Crystal record: Rh3NiB2 (C2/m)

The starting structure is a calculated one from the Alexandria database (agm005691900).

r2SCAN: meta-GGA DFT (our DFT code), gave the structure
HSE06: hybrid DFT (our DFT code), at the r2SCAN geometry
PBEsol: plane-wave DFT (our DFT code), relaxed for itself

Computing times, on virtual CPUs of a shared AMD EPYC server
Method | k-points | One run
r2SCAN (our DFT code) | 10×10×5 | 1.9 min on 2 CPUs
r2SCAN (VASP) | 10×10×5 | not given
PBEsol (our DFT code) | 10×10×5 | 1.7 min on 1 CPU
r2SCAN+rVV10 (our DFT code) | 10×10×5 | 89 s on 1 CPU
HSE06 (our DFT code) | 10×10×5 | 3.1 min on 12 CPUs
One run is the wall time to compute the 12-atom cell from scratch, at fixed geometry with those k-points, plus any analysis of its bands, orbitals and charges, which differs between methods.

The properties listed below are for a state with no moment on Ni. HSE06 tends to make a metal's bands too wide and its moments too large, so a GGA is often nearer to measurement. The density of states is a broadened average over interpolated bands, and can be 20% or more from the value at the Fermi level itself.

The crystal is monoclinic (C2/m). Its primitive cell in extended XYZ format, in Å:
12
Lattice="0 -3.2639 0 -5.9792 1.632 -0.0937 3.0372 0 -6.8851" pbc="T T T"
B -4.167 -1.632 -0.859
B 1.225 0 -6.12
B -0.639 -1.632 -2.344
B -2.303 0 -4.635
Ni -2.722 -1.632 -5.826
Ni -0.22 0 -1.153
Rh -2.546 -1.632 -3.287
Rh -0.395 0 -3.692
Rh -2.043 -1.632 -0.599
Rh -0.899 0 -6.38
Rh 1.545 -1.632 -4.817
Rh -4.487 0 -2.162

Property | Method and value
Formation energy (eV/atom) | r2SCAN gives −0.302, PBEsol gives −0.285
Volume per atom (Å³) | r2SCAN gives 11.27, PBEsol gives 11.10
Bulk modulus (GPa) | PBEsol gives 251
Density of states within 0.4 eV of E_F (states/eV per atom) | r2SCAN gives 0.57, HSE06 gives 0.41, PBEsol gives 0.64
Shear modulus (GPa) | PBEsol gives 62
Debye temperature from elasticity (K) | PBEsol gives 381

It has no band gap in r2SCAN, and the states at the Fermi level are mainly Rh d and Ni d. It has none in HSE06 either.

At 0 K, PBEsol finds no imaginary vibration at the zone centre.